Relaxed structures: ZrSe2

Films of ZrSe2 with (100) faces were cut to different thicknesses. Each has the bulk's composition, and bare surfaces. The in-plane lattice was held at the bulk's, and all atoms relaxed.

The (100) surface of ZrSe2 (Pca21), 6.7 Å film, relaxed in PBEsol (VASP):
12
Lattice="6.3355 0 0 0 6.381 0 0 0 18.8179" pbc="T T F"
Se 5.639 5.638 6.672
Zr 4.484 1.508 6.973
Se 2.653 3.237 7.629
Se 2.531 0.059 7.832
Se 5.946 2.462 8.688
Zr 4.37 4.886 8.918
Zr 1.966 1.696 9.9
Se 0.39 5.653 10.13
Se 3.805 3.249 10.986
Se 3.683 0.046 11.188
Zr 1.852 4.698 11.845
Se 0.697 2.448 12.146

The (100) surface of ZrSe2 (Pca21), 10.0 Å film, relaxed in PBEsol (VASP):
18
Lattice="6.3355 0 0 0 6.381 0 0 0 22.1549" pbc="T T F"
Se 5.675 5.651 6.642
Zr 4.432 1.485 6.954
Se 2.681 3.257 7.676
Se 2.591 6.379 7.924
Se 5.926 2.43 8.65
Zr 4.574 4.872 8.923
Zr 1.917 1.727 9.87
Se 0.525 5.556 10.168
Se 3.721 0.114 11.062
Se 3.721 3.304 11.093
Se 0.525 2.366 11.987
Zr 1.917 4.917 12.285
Zr 4.574 1.682 13.232
Se 5.926 5.62 13.504
Se 2.591 3.189 14.231
Se 2.681 0.067 14.479
Zr 4.432 4.675 15.201
Se 5.675 2.461 15.513

The (100) surface of ZrSe2 (Pca21), 13.3 Å film, relaxed in PBEsol (VASP):
24
Lattice="6.3355 0 0 0 6.381 0 0 0 25.492" pbc="T T F"
Se 5.663 5.645 6.654
Zr 4.446 1.485 6.961
Se 2.671 3.25 7.665
Se 2.581 6.379 7.9
Se 5.908 2.43 8.683
Zr 4.532 4.869 8.938
Zr 1.946 1.721 9.852
Se 0.495 5.571 10.146
Se 3.644 0.053 11.099
Se 3.686 3.322 11.131
Se 0.561 2.357 11.968
Zr 1.73 4.879 12.301
Zr 4.605 1.688 13.19
Se 5.775 5.547 13.524
Se 2.649 0.132 14.361
Se 2.691 3.243 14.393
Se 5.84 2.381 15.346
Zr 4.39 4.911 15.64
Zr 1.804 1.679 16.554
Se 0.427 5.621 16.809
Se 3.754 3.189 17.592
Se 3.665 0.06 17.827
Zr 1.89 4.675 18.531
Se 0.672 2.455 18.838
